Computed properties of PbGe3STe3 (Cm)

This crystal was built from SnGe3SSe3 (Cm; itself made from GeSe by substitution) by replacing Sn by Pb, then replacing Se by Te.

Method
We optimised the atoms and lattice with plane-wave PBEsol in our DFT code, keeping the symmetry. We then ran the hybrid HSE06 (VASP) on the result. For comparison we relaxed it with the machine-learned potential PET-OMat-S.

Computing times, on virtual CPUs of a shared AMD EPYC server
Method | k-points | One run
PBEsol (our DFT code) | 7×7×4 | 74 s on 1 CPU
r2SCAN (GPAW) | 7×7×4 | not given
MGGAC (VASP) | 7×7×4 | not given
HISS (our DFT code) | 4×4×2 | 95 s on 1 CPU
HSE06 (VASP) | 4×4×2 | not given
PET-OMat-S | n/a | under 1 s on 1 CPU
One run is the wall time to compute the 8-atom cell from scratch, at fixed geometry with those k-points, plus any analysis of its bands, orbitals and charges, which differs between methods.

Spin-orbit coupling is left out of the properties listed below, though the crystal holds Pb and Te. The formation energy's elemental references include the S8 molecule.

Structure
The crystal is monoclinic (Cm). Its primitive cell in POSCAR format:
PbGe3STe3
1.0
-2.0839 -1.1455 6.9306
2.0839 -1.1455 6.9306
0 7.2211 0.0418
S Ge Te Pb
1 3 3 1
Direct
0.6297 0.6297 0.8597
0.0075 0.0075 0.9755
0.4927 0.4927 0.5129
0.228 0.228 0.7581
0.1219 0.1219 0.4008
0.8737 0.8737 0.6453
0.4044 0.4044 0.1309
0.742 0.742 0.2168

Stability
The polar vibrations of monochalcogenides of Ge, Sn or Pb are sensitive to the pseudopotential, the basis and, with a narrow gap or none, the k-mesh. Under one functional, two programs can differ on them by tens of cm⁻¹, and even on whether the cell is stable, so a difference between methods needn't come from the functional. At 0 K, PBEsol finds it unstable, with imaginary vibration at the zone centre (down to 66i cm⁻¹).

Properties
Property | Method and value
Band gap (eV) | PBEsol gives 0.35, HSE06 gives 0.69
Formation energy (eV/atom) | PBEsol gives −0.166, PET-OMat-S gives −0.167
Volume per atom (Å³) | PBEsol gives 26.10, PET-OMat-S gives 28.70
Bulk modulus (GPa) | PET-OMat-S gives 29
Harmonic-mean electron mass (m_e) | PBEsol gives 0.276

In PBEsol the gap is indirect; the valence edge is mainly Te p and Ge p; the conduction edge is mainly Ge p and Pb p. In Quantum ESPRESSO, PBEsol gives a harmonic-mean electron mass of 0.311 m_e.